Relaxed structures: PtSe2

A uniaxial stress strained a sheet of PtSe2 in its plane, at right angles to a shortest lattice vector. Positive strain is tensile. The atoms and the rest of the lattice relaxed, so that the only stress is the imposed one.

A sheet of PtSe2, -2.4% uniaxial strain in its plane, at right angles to a shortest lattice vector, relaxed in PBEsol (VASP):
3
Lattice="3.128 -1.863 0 0 3.726 0 0 0 15.5595" pbc="T T F"
Se 2.108 0 6.465
Pt 0 0 7.78
Se 1.02 1.863 9.095

A sheet of PtSe2, -1.2% uniaxial strain in its plane, at right angles to a shortest lattice vector, relaxed in PBEsol (VASP):
3
Lattice="3.1665 -1.8566 0 0 3.7132 0 0 0 15.5595" pbc="T T F"
Se 2.122 0 6.474
Pt 0 0 7.78
Se 1.044 1.857 9.085

A sheet of PtSe2, +1.2% uniaxial strain in its plane, at right angles to a shortest lattice vector, relaxed in PBEsol (VASP):
3
Lattice="3.2434 -1.8442 0 0 3.6883 0 0 0 15.5595" pbc="T T F"
Se 2.152 0 6.493
Pt 0 0 7.78
Se 1.092 1.844 9.067

A sheet of PtSe2, +2.4% uniaxial strain in its plane, at right angles to a shortest lattice vector, relaxed in PBEsol (VASP):
3
Lattice="3.2819 -1.838 0 0 3.676 0 0 0 15.5595" pbc="T T F"
Se 2.168 0 6.502
Pt 0 0 7.78
Se 1.114 1.838 9.058

A sheet of PtSe2, +2.4% uniaxial strain in its plane, at right angles to a shortest lattice vector, other dimensions held, relaxed in PBEsol (VASP):
3
Lattice="3.2819 -1.8504 0 0 3.7008 0 0 0 15.5595" pbc="T T F"
Se 2.172 0 6.509
Pt 0 0 7.78
Se 1.109 1.85 9.051
